Relaxed structures: Ca2LaCu

In Ca2LaCu, every Ca atom was replaced by Sc, Sr or Y. Each began in the structure of Ca2LaCu, and the atoms and the lattice relaxed within its symmetry.

Ca2LaCu (P4mm), relaxed in LDA (VASP):
{"group": "P4mm", "cell": {"a": 3.548, "c": 9.158}, "sites": [["Ca", "1a", 0, 0, 0.9992], ["Ca", "1b", 0.5, 0.5, 0.3177], ["Cu", "1b", 0.5, 0.5, 0.8165], ["La", "1a", 0, 0, 0.6352]]}

Ca2LaCu (P4mm), relaxed in r2SCAN+SOC (our DFT code):
{"group": "P4mm", "cell": {"a": 3.662, "c": 9.673}, "sites": [["Ca", "1a", 0, 0, 0.9971], ["Ca", "1b", 0.5, 0.5, 0.3175], ["Cu", "1b", 0.5, 0.5, 0.8122], ["La", "1a", 0, 0, 0.6418]]}

Ca2LaCu (P4mm), relaxed in mBEEF (VASP):
{"group": "P4mm", "cell": {"a": 3.682, "c": 9.744}, "sites": [["Ca", "1a", 0, 0, 0.9982], ["Ca", "1b", 0.5, 0.5, 0.3206], ["Cu", "1b", 0.5, 0.5, 0.8056], ["La", "1a", 0, 0, 0.6441]]}

Sc2LaCu (P4mm), spin-polarized, relaxed in PBEsol (our DFT code) (doubtful: two programs disagree under PBEsol):
{"group": "P4mm", "cell": {"a": 3.381, "c": 8.091}, "sites": [["Cu", "1b", 0.5, 0.5, 0.8623], ["La", "1a", 0, 0, 0.6041], ["Sc", "1a", 0, 0, 0.0215], ["Sc", "1b", 0.5, 0.5, 0.2807]]}

Sc2LaCu (P4mm), spin-polarized, relaxed in LDA (VASP) (doubtful):
{"group": "P4mm", "cell": {"a": 3.331, "c": 7.989}, "sites": [["Cu", "1b", 0.5, 0.5, 0.8617], ["La", "1a", 0, 0, 0.6017], ["Sc", "1a", 0, 0, 0.0203], ["Sc", "1b", 0.5, 0.5, 0.2849]]}

Sc2LaCu (P4mm), spin-polarized, relaxed in HSE06 (our DFT code):
{"group": "P4mm", "cell": {"a": 3.417, "c": 8.453}, "sites": [["Cu", "1b", 0.5, 0.5, 0.8638], ["La", "1a", 0, 0, 0.6052], ["Sc", "1a", 0, 0, 0.0236], ["Sc", "1b", 0.5, 0.5, 0.2759]]}

Sr2LaCu (P4mm), relaxed in PBEsol (our DFT code):
{"group": "P4mm", "cell": {"a": 3.752, "c": 9.934}, "sites": [["Cu", "1b", 0.5, 0.5, 0.7942], ["La", "1a", 0, 0, 0.6466], ["Sr", "1a", 0, 0, 0.9932], ["Sr", "1b", 0.5, 0.5, 0.3346]]}

Sr2LaCu (P4mm), relaxed in LDA (VASP):
{"group": "P4mm", "cell": {"a": 3.691, "c": 9.705}, "sites": [["Cu", "1b", 0.5, 0.5, 0.7964], ["La", "1a", 0, 0, 0.645], ["Sr", "1a", 0, 0, 0.9935], ["Sr", "1b", 0.5, 0.5, 0.3337]]}

Sr2LaCu (P4mm), relaxed in r2SCAN+SOC (our DFT code):
{"group": "P4mm", "cell": {"a": 3.812, "c": 10.304}, "sites": [["Cu", "1b", 0.5, 0.5, 0.7936], ["La", "1a", 0, 0, 0.6508], ["Sr", "1a", 0, 0, 0.9908], ["Sr", "1b", 0.5, 0.5, 0.3334]]}

Sr2LaCu (P4mm), relaxed in mBEEF (VASP):
{"group": "P4mm", "cell": {"a": 3.815, "c": 10.402}, "sites": [["Cu", "1b", 0.5, 0.5, 0.7878], ["La", "1a", 0, 0, 0.6521], ["Sr", "1a", 0, 0, 0.9916], ["Sr", "1b", 0.5, 0.5, 0.3371]]}

Sr2LaCu (P4mm), relaxed in HSE06 (our DFT code):
{"group": "P4mm", "cell": {"a": 3.863, "c": 10.351}, "sites": [["Cu", "1b", 0.5, 0.5, 0.7921], ["La", "1a", 0, 0, 0.6471], ["Sr", "1a", 0, 0, 0.9936], ["Sr", "1b", 0.5, 0.5, 0.3358]]}

Y2LaCu (P4mm), relaxed in PBEsol (our DFT code):
{"group": "P4mm", "cell": {"a": 3.532, "c": 8.638}, "sites": [["Cu", "1b", 0.5, 0.5, 0.8363], ["La", "1a", 0, 0, 0.6154], ["Y", "1a", 0, 0, 0.0116], ["Y", "1b", 0.5, 0.5, 0.3052]]}

Y2LaCu (P4mm), relaxed in LDA (VASP):
{"group": "P4mm", "cell": {"a": 3.489, "c": 8.474}, "sites": [["Cu", "1b", 0.5, 0.5, 0.8369], ["La", "1a", 0, 0, 0.6132], ["Y", "1a", 0, 0, 0.0134], ["Y", "1b", 0.5, 0.5, 0.3051]]}

Y2LaCu (P4mm), relaxed in HSE06 (our DFT code):
{"group": "P4mm", "cell": {"a": 3.591, "c": 9.099}, "sites": [["Cu", "1b", 0.5, 0.5, 0.8391], ["La", "1a", 0, 0, 0.6175], ["Y", "1a", 0, 0, 0.008], ["Y", "1b", 0.5, 0.5, 0.304]]}

Sr2LaCu (P4mm), held on the lattice of Ca2LaCu, relaxed in r2SCAN (our DFT code):
{"group": "P4mm", "cell": {"a": 3.654, "c": 9.715}, "sites": [["Cu", "1b", 0.5, 0.5, 0.7998], ["La", "1a", 0, 0, 0.6447], ["Sr", "1a", 0, 0, 0.995], ["Sr", "1b", 0.5, 0.5, 0.3292]]}

Sr2LaCu (P4mm), held on the lattice of Ca2LaCu, relaxed in PBEsol (our DFT code):
{"group": "P4mm", "cell": {"a": 3.598, "c": 9.423}, "sites": [["Cu", "1b", 0.5, 0.5, 0.8012], ["La", "1a", 0, 0, 0.6392], ["Sr", "1a", 0, 0, 0.9978], ["Sr", "1b", 0.5, 0.5, 0.3305]]}

Sr2LaCu (P4mm), held on the lattice of Ca2LaCu, relaxed in LDA (VASP):
{"group": "P4mm", "cell": {"a": 3.548, "c": 9.16}, "sites": [["Cu", "1b", 0.5, 0.5, 0.8021], ["La", "1a", 0, 0, 0.6365], ["Sr", "1a", 0, 0, 0.9993], ["Sr", "1b", 0.5, 0.5, 0.3307]]}

Sr2LaCu (P4mm), held on the lattice of Ca2LaCu, relaxed in HSE06 (our DFT code):
{"group": "P4mm", "cell": {"a": 3.702, "c": 9.767}, "sites": [["Cu", "1b", 0.5, 0.5, 0.8], ["La", "1a", 0, 0, 0.6416], ["Sr", "1a", 0, 0, 0.9977], ["Sr", "1b", 0.5, 0.5, 0.3294]]}
